Crystal record: CuAgHgSiTe4 (I-4)

CuAgHgSiTe4 was modelled from Cu2HgSiTe4 (I-42m) by replacing 50% of the Cu by Ag in an ordered pattern.

Method
Structure relaxed by HSE06 in our DFT code. Relaxed separately: r2SCAN (our DFT code), the machine-learned potential PET-OMat-S and OFR2 (VASP).

Computing times, on virtual CPUs of a shared AMD EPYC server
Method | k-points | One run
HSE06 (our DFT code) | 6×6×6 | 69 s on 8 CPUs
r2SCAN (our DFT code) | 6×6×6 | 97 s on 1 CPU
OFR2 (VASP) | 6×6×6 | not given
mBJ (VASP) | 6×6×6 | not given
HSE12 (our DFT code) | 3×3×3 | 2 min on 1 CPU
PET-OMat-S | n/a | under 1 s on 1 CPU
One run is the wall time to compute the 8-atom cell from scratch, at fixed geometry with those k-points, plus any analysis of its bands, orbitals and charges, which differs between methods. Semilocal runs correct the energies, forces and stresses of HSE12 (our DFT code) for a coarse k-mesh, and a single run's time leaves them out.

Spin-orbit coupling is left out of the properties listed below, though the crystal holds Hg and Te. OFR2 is an orbital-free form of r2SCAN, made for metals, which takes the density's Laplacian in place of the kinetic energy density. OFR2 typically makes a semiconductor's gap 1.0 eV too narrow.

Properties
Property | HSE06 | r2SCAN | PET-OMat-S | OFR2
Band gap (eV) | 0.71 | 0.19 | n/a | 0.06
Formation energy (eV/atom) | −0.219 | −0.143 | −0.116 | −0.109
Volume per atom (Å³) | 29.85 | 29.71 | 30.54 | 28.98
Bulk modulus (GPa) | n/a | n/a | 42 | n/a
Shear modulus (GPa) | n/a | n/a | 16 | n/a
Debye temperature from elasticity (K) | n/a | n/a | 174 | n/a

The hybrid HSE12 in our DFT code disagrees on the band gap, giving 1.00 eV.

Stability
At 0 K, HSE06 finds no imaginary vibration at the zone centre.

Structure
The crystal is tetragonal (I-4). Its primitive cell in extended XYZ format, in Å:
8
Lattice="-3.1277 3.1277 6.103 3.1277 -3.1277 6.103 3.1277 3.1277 -6.103" pbc="T T T"
Si 0 0 6.103
Ag 3.128 0 3.051
Cu 0 3.128 3.051
Te 4.471 1.631 -1.548
Te 1.631 1.784 1.548
Te -1.343 1.496 4.555
Te 1.496 1.343 7.651
Hg 0 0 0

Cu has 4 Te at 2.59 Å; Si has 4 Te at 2.54 Å; Ag has 4 Te at 2.77 Å.